Relaxed structures: LuSi2TaO8

One point defect at a time was put into LuSi2TaO8: O vacancy (site 1 of 2); O vacancy (site 2 of 2); Si vacancy (site 2 of 2). The perfect cell has 36 atoms. Its lattice was held, and the atoms relaxed.

LuSi2TaO8 (I-4m2), relaxed in HSE06:
{"group": "I-4m2", "cell": {"a": 6.623, "c": 5.91}, "sites": [["Lu", "2a", 0, 0, 0], ["O", "8i", 0, 0.194, 0.3297], ["O", "8i", 0, 0.3254, 0.9413], ["Si", "2b", 0, 0, 0.5], ["Si", "2d", 0, 0.5, 0.75], ["Ta", "2c", 0, 0.5, 0.25]]}

A neutral O vacancy (site 1 of 2) in LuSi2TaO8 (I-4m2), 36-atom cell, relaxed in HSE06:
35
Lattice="-6.6235 0 0 0 6.6235 0 -3.3117 3.3117 -8.8656" pbc="T T T"
O -7.773 3.356 -8.537
O -5.474 3.356 -8.537
O -7.911 6.611 -7.871
O -5.336 6.611 -7.871
Si -6.623 3.332 -7.394
Ta -3.312 6.632 -7.391
O -3.312 4.612 -6.9
O -3.312 8.67 -6.928
O -6.623 4.477 -6.254
O -6.623 8.793 -6.271
Si -3.312 3.319 -5.907
Lu -6.623 6.638 -5.941
O -4.471 6.671 -5.538
O -2.152 6.671 -5.538
O -4.594 3.302 -4.896
O -2.029 3.302 -4.896
Ta -6.623 3.313 -4.433
Si -3.312 6.661 -4.411
O -6.623 5.332 -3.964
O -6.623 7.91 -3.961
O -3.312 5.46 -3.323
O -3.312 7.777 -3.208
Si -6.623 6.618 -2.961
Lu -3.312 3.317 -2.944
O -5.463 3.308 -2.6
O -1.16 3.308 -2.6
O -5.339 6.611 -1.95
O -1.284 6.611 -1.95
Si -6.623 3.311 -1.472
Ta -3.312 6.524 -1.471
O -3.312 4.604 -1.004
O -6.623 2.152 -0.349
O -6.623 4.474 -0.348
Si -3.312 3.158 -0.081
Lu 0 0.005 0

A neutral O vacancy (site 1 of 2) in LuSi2TaO8 (I-4m2), 36-atom cell, relaxed in PBEsol:
35
Lattice="-6.6133 0 0 0 6.6133 0 -3.3067 3.3067 -8.8848" pbc="T T T"
O -7.771 3.351 -8.558
O -5.456 3.351 -8.558
O -7.901 6.596 -7.881
O -5.326 6.596 -7.881
Si -6.613 3.326 -7.409
Ta -3.307 6.622 -7.408
O -3.307 8.655 -6.954
O -3.307 4.608 -6.923
O -6.613 4.477 -6.264
O -6.613 8.768 -6.282
Lu -6.613 6.626 -5.955
Si -3.307 3.313 -5.92
O -4.474 6.667 -5.553
O -2.139 6.667 -5.553
O -4.589 3.296 -4.897
O -2.024 3.296 -4.897
Ta -6.613 3.306 -4.442
Si -3.307 6.659 -4.42
O -6.613 5.322 -3.982
O -6.613 7.901 -3.98
O -3.307 5.449 -3.328
O -3.307 7.78 -3.207
Lu -3.307 3.319 -2.953
Si -6.613 6.609 -2.968
O -5.445 3.302 -2.608
O -1.168 3.302 -2.608
O -5.328 6.604 -1.944
O -1.285 6.604 -1.944
Si -6.613 3.306 -1.475
Ta -3.307 6.519 -1.474
O -3.307 4.588 -1.015
O -6.613 2.139 -0.348
O -6.613 4.477 -0.348
Si -3.307 3.134 -0.087
Lu 0 0.005 0

A neutral O vacancy (site 1 of 2) in LuSi2TaO8 (I-4m2), 36-atom cell, relaxed in r2SCAN:
35
Lattice="-6.6162 0 0 0 6.6162 0 -3.3081 3.3081 -8.8841" pbc="T T T"
O -7.772 3.348 -8.548
O -5.46 3.348 -8.548
O -7.902 6.601 -7.887
O -5.33 6.601 -7.887
Si -6.616 3.325 -7.409
Ta -3.308 6.625 -7.408
O -3.308 4.608 -6.915
O -3.308 8.661 -6.944
O -6.616 4.476 -6.274
O -6.616 8.773 -6.291
Lu -6.616 6.628 -5.952
Si -3.308 3.315 -5.92
O -4.474 6.666 -5.543
O -2.142 6.666 -5.543
O -4.59 3.298 -4.906
O -2.026 3.298 -4.906
Ta -6.616 3.308 -4.443
Si -3.308 6.658 -4.42
O -6.616 5.326 -3.973
O -6.616 7.902 -3.97
O -3.308 5.452 -3.335
O -3.308 7.779 -3.221
Lu -3.308 3.318 -2.95
Si -6.616 6.612 -2.967
O -5.451 3.305 -2.599
O -1.166 3.305 -2.599
O -5.333 6.606 -1.952
O -1.283 6.606 -1.952
Si -6.616 3.308 -1.475
Ta -3.308 6.523 -1.475
O -3.308 4.591 -1.007
O -6.616 2.143 -0.357
O -6.616 4.476 -0.356
Si -3.308 3.152 -0.081
Lu 0 0.005 0

A neutral O vacancy (site 2 of 2) in LuSi2TaO8 (I-4m2), 36-atom cell, relaxed in HSE06:
35
Lattice="-6.6235 0 0 0 6.6235 0 -3.3117 3.3117 -8.8656" pbc="T T T"
Si -6.624 6.623 -8.862
Lu -3.322 3.312 -8.828
O -7.709 3.312 -8.517
O -7.918 6.623 -7.868
O -5.341 6.623 -7.856
Si -6.417 3.312 -7.477
Ta -3.32 6.623 -7.39
O -3.32 4.592 -6.923
O -3.32 8.654 -6.923
O -6.584 4.459 -6.273
O -6.584 8.788 -6.273
Si -3.308 3.312 -5.908
Lu -6.637 6.623 -5.909
O -4.481 6.623 -5.569
O -2.171 6.623 -5.57
O -4.581 3.312 -4.893
O -2.021 3.312 -4.913
Ta -6.621 3.312 -4.475
Si -3.329 6.623 -4.438
O -6.666 5.345 -3.95
O -6.666 7.902 -3.95
O -3.331 5.467 -3.306
O -3.331 7.78 -3.306
Lu -3.307 3.312 -2.955
Si -6.674 6.623 -2.933
O -5.462 3.312 -2.601
O -1.161 3.312 -2.612
O -5.384 6.623 -1.924
O -1.315 6.623 -1.866
Si -6.63 3.312 -1.485
Ta -3.358 6.623 -1.491
O -3.289 2.019 -0.996
O -3.289 4.605 -0.996
O -6.641 2.152 -0.346
O -6.641 4.471 -0.346

A neutral O vacancy (site 2 of 2) in LuSi2TaO8 (I-4m2), 36-atom cell, relaxed in PBEsol:
35
Lattice="-6.6133 0 0 0 6.6133 0 -3.3067 3.3067 -8.8848" pbc="T T T"
Si -6.616 6.613 -8.882
Lu -3.31 3.307 -8.842
O -7.7 3.307 -8.534
O -7.91 6.613 -7.877
O -5.333 6.613 -7.864
Si -6.389 3.307 -7.498
Ta -3.316 6.613 -7.406
O -3.314 4.588 -6.946
O -3.314 8.638 -6.946
O -6.573 4.461 -6.285
O -6.573 8.766 -6.285
Si -3.305 3.307 -5.92
Lu -6.628 6.613 -5.923
O -4.484 6.613 -5.583
O -2.159 6.613 -5.585
O -4.577 3.307 -4.891
O -2.017 3.307 -4.914
Ta -6.611 3.307 -4.486
Si -3.323 6.613 -4.449
O -6.657 5.334 -3.968
O -6.657 7.893 -3.968
O -3.324 5.45 -3.312
O -3.324 7.777 -3.312
Lu -3.301 3.307 -2.962
Si -6.667 6.613 -2.939
O -5.444 3.307 -2.607
O -1.168 3.307 -2.621
O -5.375 6.613 -1.919
O -1.315 6.613 -1.855
Si -6.621 3.307 -1.488
Ta -3.354 6.613 -1.498
O -3.284 2.013 -1.009
O -3.284 4.601 -1.009
O -6.634 2.139 -0.344
O -6.634 4.474 -0.344

A neutral O vacancy (site 2 of 2) in LuSi2TaO8 (I-4m2), 36-atom cell, relaxed in r2SCAN:
35
Lattice="-6.6162 0 0 0 6.6162 0 -3.3081 3.3081 -8.8841" pbc="T T T"
Si -6.618 6.616 -8.881
Lu -3.319 3.308 -8.845
O -7.709 3.308 -8.528
O -7.91 6.616 -7.883
O -5.336 6.616 -7.872
Si -6.411 3.308 -7.495
Ta -3.316 6.616 -7.404
O -3.314 4.588 -6.937
O -3.314 8.645 -6.937
O -6.576 4.461 -6.294
O -6.576 8.771 -6.294
Si -3.303 3.308 -5.919
Lu -6.63 6.616 -5.922
O -4.483 6.616 -5.573
O -2.162 6.616 -5.575
O -4.576 3.308 -4.902
O -2.016 3.308 -4.922
Ta -6.613 3.308 -4.483
Si -3.324 6.616 -4.447
O -6.658 5.338 -3.96
O -6.658 7.894 -3.96
O -3.325 5.454 -3.321
O -3.325 7.779 -3.321
Lu -3.303 3.308 -2.96
Si -6.667 6.616 -2.94
O -5.448 3.308 -2.597
O -1.166 3.308 -2.609
O -5.38 6.616 -1.927
O -1.313 6.616 -1.868
Si -6.623 3.308 -1.487
Ta -3.355 6.616 -1.494
O -3.288 2.017 -1
O -3.288 4.599 -1
O -6.634 2.143 -0.352
O -6.634 4.473 -0.352

A neutral Si vacancy (site 2 of 2) in LuSi2TaO8 (I-4m2), 36-atom cell, relaxed in HSE06:
{"group": "C2", "cell": {"a": 9.367, "b": 9.367, "c": 10.027, "beta": 117.85}, "sites": [["Lu", "2a", 0, 0.6693, 0], ["Lu", "4c", 0.1499, 0.1473, 0.3384], ["O", "4c", 0.0106, 0.7636, 0.2128], ["O", "4c", 0.0118, 0.3284, 0.6996], ["O", "4c", 0.0121, 0.9792, 0.6417], ["O", "4c", 0.0442, 0.0726, 0.8894], ["O", "4c", 0.116, 0.8725, 0.6352], ["O", "4c", 0.1287, 0.5706, 0.4475], ["O", "4c", 0.1337, 0.5023, 0.9523], ["O", "4c", 0.1523, 0.2613, 0.1259], ["O", "4c", 0.1807, 0.2612, 0.5528], ["O", "4c", 0.1894, 0.5044, 0.7026], ["O", "4c", 0.19, 0.8268, 0.046], ["O", "4c", 0.1998, 0.5739, 0.2118], ["Si", "2a", 0, 0.1698, 0], ["Si", "4c", 0.162, 0.4163, 0.8281], ["Si", "4c", 0.1623, 0.6679, 0.328], ["Ta", "2b", 0, 0.4171, 0.5], ["Ta", "4c", 0.1768, 0.9173, 0.846]]}

A neutral Si vacancy (site 2 of 2) in LuSi2TaO8 (I-4m2), 36-atom cell, relaxed in PBEsol:
{"group": "C2", "cell": {"a": 9.353, "b": 9.353, "c": 10.04, "beta": 117.76}, "sites": [["Lu", "2a", 0, 0.6698, 0], ["Lu", "4c", 0.1478, 0.145, 0.3385], ["O", "4c", 0.01, 0.7645, 0.2118], ["O", "4c", 0.0105, 0.9803, 0.6399], ["O", "4c", 0.0105, 0.3278, 0.6992], ["O", "4c", 0.0448, 0.0725, 0.8891], ["O", "4c", 0.1158, 0.8724, 0.6341], ["O", "4c", 0.1292, 0.5705, 0.4485], ["O", "4c", 0.1324, 0.5025, 0.9529], ["O", "4c", 0.153, 0.2615, 0.1283], ["O", "4c", 0.1799, 0.2614, 0.5517], ["O", "4c", 0.19, 0.8256, 0.0452], ["O", "4c", 0.19, 0.5052, 0.7027], ["O", "4c", 0.1998, 0.5742, 0.2109], ["Si", "2a", 0, 0.1704, 0], ["Si", "4c", 0.1616, 0.4162, 0.8282], ["Si", "4c", 0.1623, 0.6682, 0.328], ["Ta", "2b", 0, 0.417, 0.5], ["Ta", "4c", 0.1772, 0.9174, 0.8458]]}

A neutral Si vacancy (site 2 of 2) in LuSi2TaO8 (I-4m2), 36-atom cell, relaxed in r2SCAN:
{"group": "C2", "cell": {"a": 9.357, "b": 9.357, "c": 10.041, "beta": 117.77}, "sites": [["Lu", "2a", 0, 0.6695, 0], ["Lu", "4c", 0.1499, 0.1474, 0.3384], ["O", "4c", 0.0106, 0.7639, 0.2128], ["O", "4c", 0.0109, 0.9796, 0.6397], ["O", "4c", 0.0115, 0.3282, 0.7004], ["O", "4c", 0.044, 0.0724, 0.889], ["O", "4c", 0.1172, 0.8709, 0.6344], ["O", "4c", 0.1288, 0.5708, 0.4477], ["O", "4c", 0.133, 0.5027, 0.9522], ["O", "4c", 0.1523, 0.2612, 0.1261], ["O", "4c", 0.1806, 0.2615, 0.5527], ["O", "4c", 0.19, 0.8262, 0.0462], ["O", "4c", 0.1903, 0.5051, 0.7036], ["O", "4c", 0.2, 0.5741, 0.2119], ["Si", "2a", 0, 0.1695, 0], ["Si", "4c", 0.162, 0.4164, 0.8285], ["Si", "4c", 0.1625, 0.6681, 0.3281], ["Ta", "2b", 0, 0.4172, 0.5], ["Ta", "4c", 0.1767, 0.9172, 0.8452]]}
